Crystal record: Ag3Cu3Sn2 (Pm)

The starting structure is that of Ag3Sn (Pmmn), with half of the Ag replaced by Cu in one ordered arrangement.

VASP relaxed the cell in PBEsol, with PBE PAW potentials (Cu, Ag, Sn_d), a 500 eV cutoff, Gaussian smearing of 0.1 eV. A copy was also relaxed with the machine-learned potential PET-OMAD-S.

Computing times, on virtual CPUs of a shared server
Method | k-points | One run
PBEsol (VASP) | 7×8×6 | 4.7 min on 2 CPUs
PET-OMAD-S | n/a | under 1 s on 1 CPU
One run is the wall time to compute the 8-atom cell from scratch, at fixed geometry with those k-points, plus any analysis of its bands, orbitals and charges, which differs between methods.

The density of states is a broadened average over interpolated bands, and can be 20% or more from the value at the Fermi level itself.

The crystal is monoclinic (Pm). Its primitive cell in fractional coordinates:
a, b, c = 5.071, 4.519, 5.616 Å; α, β, γ = 90°, 91.56°, 90°
Cu 0.318 0.5 0.0032
Cu 0.6844 0 0.5007
Cu 0.1601 0 0.7492
Ag 0.861 0.5 0.75
Ag 0.16 0 0.2497
Ag 0.8271 0.5 0.2485
Sn 0.6405 0 0.985
Sn 0.3489 0.5 0.5137

Formation energy (eV/atom): PBEsol gives 0.022, PET-OMAD-S gives 0.023
Volume per atom (Å³): PBEsol gives 16.08, PET-OMAD-S gives 16.02
Bulk modulus (GPa): PET-OMAD-S gives 103
Density of states at E_F (states/eV per atom): PBEsol gives 0.28

It has no band gap in PBEsol. Local-orbital revPBE in the program SIESTA disagrees on the volume per atom, giving 17.70 Å³.

At 0 K, PET-OMAD-S finds no imaginary vibration in a supercell of 64 atoms. In PBEsol it is unstable against its elements.